Relaxed structures: Ti3ZnN

In Ti3ZnN, every N atom was replaced by C or O. Each began in the structure of Ti3ZnN, and the atoms and the lattice relaxed within its symmetry.

Ti3ZnN (P63/mmc), relaxed in LDA (GPAW):
{"group": "P6_3/mmc", "cell": {"a": 5.591, "c": 4.79}, "sites": [["N", "2a", 0, 0, 0], ["Ti", "6h", 0.1682, 0.3364, 0.25], ["Zn", "2d", "1/3", "2/3", 0.75]]}

Ti3ZnN (P63/mmc), relaxed in rMS-RPBEl (VASP):
{"group": "P6_3/mmc", "cell": {"a": 5.711, "c": 4.901}, "sites": [["N", "2a", 0, 0, 0], ["Ti", "6h", 0.168, 0.3359, 0.25], ["Zn", "2d", "1/3", "2/3", 0.75]]}

Ti3ZnC (P63/mmc), relaxed in PBEsol (our DFT code):
{"group": "P6_3/mmc", "cell": {"a": 5.747, "c": 4.773}, "sites": [["C", "2a", 0, 0, 0], ["Ti", "6h", 0.1706, 0.3412, 0.25], ["Zn", "2d", "1/3", "2/3", 0.75]]}

Ti3ZnC (P63/mmc), relaxed in LDA (GPAW):
{"group": "P6_3/mmc", "cell": {"a": 5.689, "c": 4.726}, "sites": [["C", "2a", 0, 0, 0], ["Ti", "6h", 0.1715, 0.343, 0.25], ["Zn", "2d", "1/3", "2/3", 0.75]]}

Ti3ZnC (P63/mmc), relaxed in rMS-RPBEl (VASP):
{"group": "P6_3/mmc", "cell": {"a": 5.818, "c": 4.829}, "sites": [["C", "2a", 0, 0, 0], ["Ti", "6h", 0.1709, 0.3419, 0.25], ["Zn", "2d", "1/3", "2/3", 0.75]]}

Ti3ZnC (P63/mmc), relaxed in r2SCAN+D3(BJ)-ATM (our DFT code):
{"group": "P6_3/mmc", "cell": {"a": 5.756, "c": 4.817}, "sites": [["C", "2a", 0, 0, 0], ["Ti", "6h", 0.1706, 0.3412, 0.25], ["Zn", "2d", "1/3", "2/3", 0.75]]}

Ti3ZnC (P63/mmc), relaxed in HSE06 (our DFT code):
{"group": "P6_3/mmc", "cell": {"a": 5.771, "c": 4.831}, "sites": [["C", "2a", 0, 0, 0], ["Ti", "6h", 0.1694, 0.3388, 0.25], ["Zn", "2d", "1/3", "2/3", 0.75]]}

Ti3ZnO (P63/mmc), relaxed in PBEsol (our DFT code):
{"group": "P6_3/mmc", "cell": {"a": 5.671, "c": 4.774}, "sites": [["O", "2a", 0, 0, 0], ["Ti", "6h", 0.1704, 0.3407, 0.25], ["Zn", "2d", "1/3", "2/3", 0.75]]}

Ti3ZnO (P63/mmc), relaxed in LDA (GPAW):
{"group": "P6_3/mmc", "cell": {"a": 5.611, "c": 4.734}, "sites": [["O", "2a", 0, 0, 0], ["Ti", "6h", 0.1709, 0.3417, 0.25], ["Zn", "2d", "1/3", "2/3", 0.75]]}

Ti3ZnO (P63/mmc), relaxed in HSE06 (our DFT code):
{"group": "P6_3/mmc", "cell": {"a": 5.72, "c": 4.784}, "sites": [["O", "2a", 0, 0, 0], ["Ti", "6h", 0.1698, 0.3395, 0.25], ["Zn", "2d", "1/3", "2/3", 0.75]]}
